Crystal record: HfNb3V2N6 (P3m1)

The starting structure is that of NbN (P6_3/mmc), with 1/6 of the Nb replaced by Hf and 1/3 of the Nb replaced by V in one ordered arrangement.

How was it computed?
The geometry is from r2SCAN (500 eV cutoff) under symmetry constraints. Values from the hybrid HSE06 follow a separate relaxation.

Computing times, on virtual CPUs of a shared AMD EPYC server
Method | k-points | One run
r2SCAN | 13×13×2 | 76 s on 1 CPU
r2SCAN+SOC | 13×13×2 | 87 s on 2 CPUs
HSE06 | 12×12×2 | 77 s on 6 CPUs
One run is the wall time to compute the 12-atom cell from scratch, at fixed geometry with those k-points, plus any analysis of its bands, orbitals and charges, which differs between methods.

The resistivity is only the part that phonons cause in a perfect, ordered crystal, by the Boltzmann equation with harmonic phonons and no thermal expansion. In tests, half of 74 compounds measured 1.1 to 2 times r2SCAN's value, or 1.2 to 2.1 times PBEsol's, in part from their defects. A quarter measured more, carbides often several times as much, and a few about a third less than was computed. Spin-orbit coupling is left out, and can matter with Hf: in tests with Ta, W, Re, Ir and Pt, leaving it out put the resistivity 4 to 36% low. The mean over directions is the inverse of the mean conductivity, and is near a polycrystal's value. HSE06 tends to make a metal's bands too wide and its moments too large, so a GGA is often nearer to measurement.

Where are the atoms?
The crystal is trigonal (P3m1). Its primitive cell in extended XYZ format, in Å:
12
Lattice="2.9359 0 0 -1.468 2.5426 0 0 0 16.2769" pbc="T T T"
N 0 0 2.75
N 0 0 16.229
N 0 0 8.137
N 0 0 5.249
N 0 0 13.702
N 0 0 10.901
V 1.468 0.848 4.022
V 1.468 0.848 14.969
Nb 0 1.695 1.352
Nb 1.468 0.848 9.496
Nb 0 1.695 12.309
Hf 0 1.695 6.684

What does the calculation predict?
Property | Method and value
Formation energy (eV/atom) | r2SCAN gives −1.301, HSE06 gives −1.224
Volume per atom (Å³) | r2SCAN gives 10.13, HSE06 gives 9.94
Resistivity from phonons at 300 K (mean over directions), in μΩ cm | r2SCAN gives 37.9

It has no band gap in r2SCAN, and the states at the Fermi level are mainly V d and Nb d. It has none in HSE06 either.

What is known of its stability?
At 0 K, r2SCAN finds no imaginary vibration in a supercell of 600 atoms.